Relaxed structures: ZrSi3O8

In ZrSi3O8, one O atom in 16 (site 2 of 4) was replaced by N or Cl. All runs used one cell of 24 atoms, in which the atoms and the lattice relaxed.

N substituting for O (site 2 of 4) in ZrSi3O8 (C2), 1 in 16, spin-polarized, relaxed in PBEsol (Quantum ESPRESSO) (doubtful):
24
Lattice="7.5677 0.0305 0.0179 -0.0306 -7.6656 -0.061 -3.7873 3.7563 -7.5142" pbc="T T T"
Si -3.755 -2.153 -7.526
N 1.039 2.839 -6.892
O -2.719 -1.107 -6.849
O -0.81 0.728 -6.477
O 3.05 -3.01 -6.385
Si 1.734 -3.794 -5.814
Si -2.091 -0.023 -5.818
O 0.593 -2.729 -5.367
O 4.354 1.082 -5.339
O 2.244 -4.572 -4.472
O -1.575 -0.772 -4.464
Zr 3.734 -5.627 -3.805
Zr -0.065 -1.787 -3.787
O 5.15 -4.511 -3.078
O 1.329 -0.637 -3.08
O -0.583 -2.878 -2.26
O 3.208 0.962 -2.22
Si 5.839 -3.881 -1.747
Si 2.037 -0.048 -1.739
O 0.879 -6.927 -0.94
O 6.489 -5.069 -0.855
O 4.685 -3.101 -0.908
O 2.651 -1.29 -0.883
Si 3.78 -2.086 -0.022
